Relaxed structures: CoSn2

Biaxial strain was applied to CoSn2 in the (001) plane. Positive strain is tensile. The atoms and the rest of the lattice relaxed, so that the only stress is the imposed one.

CoSn2 (I4/mcm), -1.5% biaxial strain in the (001) plane, relaxed in PBEsol:
{"group": "I4/mcm", "cell": {"a": 6.184, "c": 5.457}, "sites": [["Co", "4a", 0, 0, 0.25], ["Sn", "8h", 0.1668, 0.3332, 0.5]]}

CoSn2 (I4/mcm), +1.5% biaxial strain in the (001) plane, relaxed in PBEsol:
{"group": "I4/mcm", "cell": {"a": 6.372, "c": 5.352}, "sites": [["Co", "4a", 0, 0, 0.25], ["Sn", "8h", 0.1662, 0.3338, 0.5]]}

CoSn2 (I4/mcm), +3% biaxial strain in the (001) plane, relaxed in PBEsol:
{"group": "I4/mcm", "cell": {"a": 6.467, "c": 5.311}, "sites": [["Co", "4a", 0, 0, 0.25], ["Sn", "8h", 0.1661, 0.3339, 0.5]]}

CoSn2 (I4/mcm), +3% biaxial strain in the (001) plane, other dimensions held, relaxed in PBEsol:
{"group": "I4/mcm", "cell": {"a": 6.467, "c": 5.399}, "sites": [["Co", "4a", 0, 0, 0.25], ["Sn", "8h", 0.1666, 0.3334, 0.5]]}
